Relaxed structures: CdZn2S2Se

One point defect at a time was put into CdZn2S2Se: S vacancy (next to 1 Cd and 3 Zn); O interstitial. The perfect cell has 24 atoms. Its lattice was held, and the atoms relaxed.

CdZn2S2Se (P3m1), relaxed in PBEsol (VASP):
{"group": "P3m1", "cell": {"a": 3.935, "c": 9.853}, "sites": [["Cd", "1b", "1/3", "2/3", 0.683], ["S", "1a", 0, 0, 0.2446], ["S", "1b", "1/3", "2/3", 0.9371], ["Se", "1c", "2/3", "1/3", 0.5616], ["Zn", "1a", 0, 0, 0.0087], ["Zn", "1c", "2/3", "1/3", 0.315]]}

CdZn2S2Se (P3m1), relaxed in PBE (SIESTA):
{"group": "P3m1", "cell": {"a": 3.981, "c": 9.984}, "sites": [["Cd", "1a", 0, 0, 0.3163], ["S", "1a", 0, 0, 0.0625], ["S", "1c", "2/3", "1/3", 0.7557], ["Se", "1b", "1/3", "2/3", 0.4379], ["Zn", "1b", "1/3", "2/3", 0.686], ["Zn", "1c", "2/3", "1/3", 0.9916]]}

A neutral S vacancy (next to 1 Cd and 3 Zn) in CdZn2S2Se (P3m1), 24-atom cell, relaxed in PBEsol (VASP):
{"group": "P3m1", "cell": {"a": 7.869, "c": 9.853}, "sites": [["Cd", "1a", 0, 0, 0.7888], ["Cd", "3d", 0.015, 0.5075, 0.659], ["S", "1b", "1/3", "2/3", 0.2517], ["S", "3d", 0.0051, 0.5025, 0.9246], ["S", "3d", 0.3288, 0.1644, 0.2355], ["Se", "1c", "2/3", "1/3", 0.5523], ["Se", "3d", 0.144, 0.288, 0.5722], ["Zn", "1b", "1/3", "2/3", 0.0138], ["Zn", "1c", "2/3", "1/3", 0.3076], ["Zn", "3d", 0.1652, 0.3303, 0.3238], ["Zn", "3d", 0.3546, 0.1773, 0.0013]]}

A neutral S vacancy (next to 1 Cd and 3 Zn) in CdZn2S2Se (P3m1), 24-atom cell, relaxed in PBE (SIESTA):
{"group": "P3m1", "cell": {"a": 7.963, "c": 9.984}, "sites": [["Cd", "1a", 0, 0, 0.7972], ["Cd", "3d", 0.013, 0.5065, 0.6583], ["S", "1b", "1/3", "2/3", 0.2525], ["S", "3d", 0.0055, 0.5028, 0.9244], ["S", "3d", 0.3275, 0.1637, 0.2341], ["Se", "1c", "2/3", "1/3", 0.5487], ["Se", "3d", 0.1438, 0.2876, 0.5736], ["Zn", "1b", "1/3", "2/3", 0.0148], ["Zn", "1c", "2/3", "1/3", 0.3031], ["Zn", "3d", 0.1652, 0.3304, 0.3249], ["Zn", "3d", 0.352, 0.176, 0.0004]]}

A neutral O interstitial in CdZn2S2Se (P3m1), 24-atom cell, relaxed in PBEsol (VASP):
25
Lattice="7.8694 0 0 -3.9347 6.8151 0 0 0 9.8525" pbc="T T T"
Zn 2.092 3.461 0.146
Zn 0.044 0.038 0.153
Zn -1.723 3.505 0.15
Zn 4.306 0.299 0.262
S 2.015 3.426 2.444
S 0.074 0.03 2.473
S 4.019 0.049 2.508
S -1.867 3.462 2.472
Zn 3.994 4.565 3.119
Zn 2.033 1.185 3.181
Zn 5.986 1.185 3.201
Zn 0.093 4.57 3.201
Se 3.554 4.18 5.475
Se 1.915 0.943 5.591
Se 5.973 1.217 5.629
Se -0.038 4.635 5.621
Cd -2.346 5.35 6.476
Cd 0.124 2.352 6.767
Cd 1.976 5.761 6.806
Cd 3.866 1.95 6.92
O -0.965 6.659 8.809
S -2.166 5.606 8.996
S 0.163 2.303 9.278
S 4.146 2.511 9.33
S 2.079 5.725 9.304

A neutral O interstitial in CdZn2S2Se (P3m1), 24-atom cell, relaxed in PBE (SIESTA):
25
Lattice="7.9627 0 0 -3.9813 6.8959 0 0 0 9.9844" pbc="T T T"
Zn 2.149 3.538 0.147
Zn 0.074 0.07 0.152
Zn -1.704 3.567 0.158
Zn 4.367 0.322 0.262
S 0.067 0.036 2.504
S 4.057 0.048 2.533
S -1.895 3.508 2.507
S 2.036 3.481 2.473
Zn 2.061 1.214 3.202
Zn 6.042 1.196 3.241
Zn 4.033 4.63 3.188
Zn 0.086 4.615 3.251
Se 1.802 0.928 5.644
Se 3.613 4.108 5.573
Se 5.982 1.249 5.725
Se -0.005 4.764 5.708
Cd -2.384 5.363 6.559
Cd 0.057 2.443 6.854
Cd 2.128 5.825 6.879
Cd 3.79 1.758 7.087
O -0.92 6.751 8.86
S -2.172 5.689 9.108
S 0.196 2.36 9.4
S 2.136 5.824 9.423
S 4.218 2.565 9.457
